Crystal record: Cu3PS2Se2 (C2)

Cu3PS2Se2 was derived from Li3PS2Se2 (C2; itself made from Li3PS4 by substitution) by replacing Li by Cu.

How was it computed?
We optimised the atoms and lattice with plane-wave PBEsol, keeping the symmetry. We then ran the hybrid HSE06+D4 on the result. For comparison we relaxed it with the machine-learned potential PET-OMat-S.

Computing times, on virtual CPUs of a shared Intel Xeon (Granite Rapids) server
Method | k-points | One run
PBEsol | 5×5×5 | 2.6 min on 1 CPU
r2SCAN | 5×5×5 | 1.8 min on 1 CPU
HSE06+D4 | 3×3×3 | 4.6 min on 1 CPU
PET-OMat-S | n/a | under 1 s on 1 CPU
One run is the wall time to compute the 8-atom cell from scratch, at fixed geometry with those k-points, plus any analysis of its bands, orbitals and charges, which differs between methods.

The HSE06+D4 k-mesh misses a band edge, which was reached by a step of 0.39 eV along the PBEsol bands. The formation energy's elemental references include orthorhombic P and the S8 molecule.

What does the calculation predict?
Property | PBEsol | HSE06+D4 | PET-OMat-S
Band gap (eV) | 0.41 | 1.34 | n/a
Formation energy (eV/atom) | −0.227 | n/a | −0.208
Volume per atom (Å³) | 18.30 | n/a | 19.16
Bulk modulus (GPa) | 85 | n/a | 72
Harmonic-mean hole mass (m_e) | 0.32 | n/a | n/a

In PBEsol the gap is nearly direct; the valence edge is mainly Cu d, Se p and S p; the conduction edge is mainly Se p, P s and S p.

What is known of its stability?
At 0 K, PBEsol finds no imaginary vibration at the zone centre.

Where are the atoms?
The crystal is monoclinic (C2). Its primitive cell in POSCAR format:
Cu3PS2Se2
1.0
-3.3041 2.644 -4.7951
-3.3041 -2.644 -4.7951
-2.5831 0 4.6306
Cu P S Se
3 1 2 2
Direct
0.5173 0.4827 0.5
0.7521 0.7476 0.2187
0.2524 0.2479 0.7813
0.9845 0.0155 0
0.6414 0.1214 0.1196
0.8786 0.3586 0.8804
0.1099 0.6362 0.6345
0.3638 0.8901 0.3655